Relaxed structures: W2Al

In W2Al, a fraction x of the Al atoms was replaced by Ga. Every composition used one cell of 12 atoms with 4 of these sites, and the atoms and the lattice relaxed.

W2Al (I4/mmm), relaxed in SG4 (VASP):
{"group": "I4/mmm", "cell": {"a": 3.253, "c": 8.74}, "sites": [["Al", "2a", 0, 0, 0], ["W", "4e", 0, 0, 0.3259]]}

W8Al3Ga (Immm), relaxed in PBEsol (our DFT code):
{"group": "Immm", "cell": {"a": 4.595, "b": 8.712, "c": 9.199}, "sites": [["Al", "2c", 0, 0, 0.5], ["Al", "4j", 0, 0.5, 0.2456], ["Ga", "2a", 0, 0, 0], ["W", "4g", 0, 0.3232, 0], ["W", "4h", 0, 0.3295, 0.5], ["W", "8l", 0, 0.174, 0.25]]}

W4AlGa (Cmmm), relaxed in r2SCAN (our DFT code):
{"group": "Cmmm", "cell": {"a": 4.619, "b": 8.698, "c": 4.625}, "sites": [["Al", "2c", 0, 0.5, 0.5], ["Ga", "2a", 0, 0, 0], ["W", "4i", 0, 0.3276, 0], ["W", "4j", 0, 0.1739, 0.5]]}

W4AlGa (Cmmm), relaxed in PBEsol (our DFT code):
{"group": "Cmmm", "cell": {"a": 4.599, "b": 8.674, "c": 4.605}, "sites": [["Al", "2c", 0, 0.5, 0.5], ["Ga", "2a", 0, 0, 0], ["W", "4i", 0, 0.3277, 0], ["W", "4j", 0, 0.1738, 0.5]]}

W4AlGa (Cmmm), relaxed in SG4 (VASP):
{"group": "Cmmm", "cell": {"a": 4.605, "b": 8.675, "c": 4.61}, "sites": [["Al", "2c", 0, 0.5, 0.5], ["Ga", "2a", 0, 0, 0], ["W", "4i", 0, 0.328, 0], ["W", "4j", 0, 0.1736, 0.5]]}

W4AlGa (Cmmm), relaxed in HSE06 (our DFT code):
{"group": "Cmmm", "cell": {"a": 4.616, "b": 8.685, "c": 4.622}, "sites": [["Al", "2c", 0, 0.5, 0.5], ["Ga", "2a", 0, 0, 0], ["W", "4i", 0, 0.3268, 0], ["W", "4j", 0, 0.1745, 0.5]]}

W8AlGa3 (Immm), relaxed in PBEsol (our DFT code) (doubtful: two programs disagree under PBEsol):
{"group": "Immm", "cell": {"a": 4.603, "b": 8.641, "c": 9.215}, "sites": [["Al", "2d", 0, 0.5, 0], ["Ga", "2b", 0, 0.5, 0.5], ["Ga", "4i", 0, 0, 0.2546], ["W", "4g", 0, 0.1691, 0], ["W", "4h", 0, 0.1764, 0.5], ["W", "8l", 0, 0.3283, 0.2501]]}

W2Ga (Fmmm), relaxed in r2SCAN (our DFT code) (doubtful: two programs disagree under PBEsol):
{"group": "Fmmm", "cell": {"a": 4.636, "b": 4.637, "c": 8.614}, "sites": [["Ga", "4a", 0, 0, 0], ["W", "8i", 0, 0, 0.3284]]}

W2Ga (started in Fmmm), relaxed in PBEsol (our DFT code) (doubtful: two programs disagree under PBEsol):
{"group": "I4/mmm", "cell": {"a": 3.26, "c": 8.602}, "sites": [["Ga", "2a", 0, 0, 0], ["W", "4e", 0, 0, 0.3286]]}

W2Ga (started in Fmmm), relaxed in SG4 (VASP):
{"group": "I4/mmm", "cell": {"a": 3.264, "c": 8.608}, "sites": [["Ga", "2a", 0, 0, 0], ["W", "4e", 0, 0, 0.3288]]}

W2Ga (Fmmm), relaxed in HSE06 (our DFT code):
{"group": "Fmmm", "cell": {"a": 4.632, "b": 4.634, "c": 8.618}, "sites": [["Ga", "4a", 0, 0, 0], ["W", "8i", 0, 0, 0.3274]]}
